Relaxed structures: PbCdSe2

In PbCdSe2, every Se atom was replaced by S or Te. Each began in the structure of PbCdSe2, and the atoms and the lattice relaxed within its symmetry.

PbCdS2 (P3m1), held on the lattice of PbCdSe2, relaxed in LDA (VASP):
{"group": "P3m1", "cell": {"a": 4.277, "c": 8.037}, "sites": [["Cd", "1a", 0, 0, 0.0033], ["Pb", "1b", "1/3", "2/3", 0.4985], ["S", "1a", 0, 0, 0.3368], ["S", "1b", "1/3", "2/3", 0.9153]]}
